Crystal record: Ca3MgO8 (R-3)

This crystal was derived from MgO2 (Pa-3) by replacing 75% of the Mg by Ca in an ordered pattern.

We optimised the atoms and lattice with plane-wave HSE06 in VASP, keeping the symmetry. We then ran r2SCAN+rVV10 (VASP) on the result. For comparison we relaxed it with r2SCAN (VASP) and the machine-learned potential SevenNet-l3i5.

Computing times, on virtual CPUs of a shared Intel Xeon server
Method | k-points | One run
HSE06 (VASP) | 3×3×3 | not given
r2SCAN (VASP) | 6×6×6 | not given
r2SCAN+rVV10 (VASP) | 6×6×6 | not given
TASK (GPAW) | 6×6×6 | 8.6 min on 2 CPUs
DD-PBE0 (VASP) | 3×3×3 | not given
HSE06+BSE (VASP) | 5×5×5 | not given
SevenNet-l3i5 | n/a | 1.1 s on 1 CPU
One run is the wall time to compute the 12-atom cell from scratch, at fixed geometry with those k-points, plus any analysis of its bands, orbitals and charges, which differs between methods. One run of DD-PBE0 (VASP) leaves out the run for its permittivity. Semilocal runs correct the energies, forces and stresses of HSE06 (VASP) for a coarse k-mesh, and a single run's time leaves them out. The time of a method with +BSE in its name includes its semilocal bands and screening, but not the run whose gap it borrows.

The HSE06 k-mesh is coarse, which can put its gap about 0.05 eV off.

Band gap (eV): HSE06 gives 5.60, r2SCAN gives 3.80, r2SCAN+rVV10 gives 3.93
Formation energy (eV/atom): HSE06 gives −1.915, r2SCAN gives −2.064, SevenNet-l3i5 gives −1.862
Volume per atom (Å³): HSE06 gives 12.19, r2SCAN gives 12.16, SevenNet-l3i5 gives 12.49
Bulk modulus (GPa): SevenNet-l3i5 gives 81
Harmonic-mean hole mass (m_e): r2SCAN gives 1.94

In HSE06 the gap is direct. Excitons were added by the Bethe-Salpeter equation (HSE06+BSE, in VASP), on PBEsol bands moved rigidly to the gap of HSE06. In tests, such excitons' binding energies lay up to 35% above those of published calculations. The ions are held still. In a polar crystal their screening weakens the real binding, at times severalfold if it is well under 1 eV. The equation's k-mesh and limited bands can put its refractive index 5% off, or 10% near the absorption edge. HSE06's gap is often 1 to 3 eV too narrow in a wide-gap crystal, and about 1 eV in a thin film, which puts the excitons too low by as much, and an index up to 15% too high. In HSE06+BSE, the lowest direct exciton's binding energy is 2.50 eV, the lowest bright exciton's energy is 4.84 eV and the mean refractive index at 589 nm is 1.80. The binding energy counts from the smallest direct gap, and that exciton is dark or weak.

At 0 K, SevenNet-l3i5 finds no imaginary vibration at the zone centre. Its HSE06 energy of mixing from MgO2 and CaO2 in the Pa-3 structure is +27 meV/atom.

The crystal is trigonal (R-3). Its primitive cell in extended XYZ format, in Å:
12
Lattice="5.2694 0.0129 -0.0129 0.0129 5.2694 0.0129 -0.0129 0.0129 5.2694" pbc="T T T"
O 2.085 2.314 2.267
O 3.184 2.981 3.002
O 0.327 3.015 4.726
O 4.942 2.28 0.543
O 4.896 0.569 2.956
O 0.374 4.726 2.314
O 3.069 4.855 0.427
O 2.201 0.44 4.842
Ca 0 0 0
Ca 2.628 0.013 2.628
Ca 2.641 2.641 0
Mg 0 2.641 2.641

Ca has 6 O at 2.29 to 2.39 Å; Mg has 6 O at 2.14 Å.